Computed properties of Al5P4Bi (I-4)

This crystal was built from In5P4Sb (I-4; itself made from InP by substitution) by replacing In by Al, then replacing Sb by Bi.

Method
Structure relaxed by PBEsol in the program VASP. Also run on that structure: the hybrid HSE06@PBE (GPAW). Relaxed separately: the machine-learned potential PET-OMat-S.

Computing times, on virtual CPUs of a shared server
Method | k-points | One run
PBEsol (VASP) | 6×6×6 | not given
TPSS (VASP) | 6×6×6 | not given
HSE06@PBE (GPAW) | 3×3×3 | 64 s on 2 CPUs
PET-OMat-S | n/a | under 1 s on 1 CPU
One run is the wall time to compute the 10-atom cell from scratch, at fixed geometry with those k-points, plus any analysis of its bands, orbitals and charges, which differs between methods.

The HSE06@PBE k-mesh misses a band edge, which was reached by a step of 0.38 eV along the PBEsol bands. Spin-orbit coupling is left out of the properties listed below, though the crystal holds Bi. The formation energy's elemental references include orthorhombic P.

Structure
The crystal is tetragonal (I-4). Its primitive cell in extended XYZ format, in Å:
10
Lattice="-4.4428 4.4428 -2.8181 4.4428 -4.4428 -2.8181 -4.4428 -4.4428 2.8181" pbc="T T T"
P -1.713 -3.556 -2.813
P -2.73 -0.887 0.005
P -3.556 1.713 -2.823
P -0.887 -6.156 -0.005
Al -0.973 -1.927 -1.239
Al -1.927 0.973 -4.397
Al -2.516 -5.416 -1.579
Al -3.469 -2.516 1.579
Al -4.443 0 -1.409
Bi 0 0 -2.818

Properties
Property | Method and value
Band gap (eV) | PBEsol gives 1.15, HSE06@PBE gives 1.89
Formation energy (eV/atom) | PBEsol gives −0.399, PET-OMat-S gives −0.440
Volume per atom (Å³) | PBEsol gives 22.25, PET-OMat-S gives 22.77
Bulk modulus (GPa) | PBEsol gives 76, PET-OMat-S gives 70

In PBEsol the gap is indirect; the valence edge is mainly P p and Bi p.

Stability
At 0 K, PBEsol finds no imaginary vibration at the zone centre.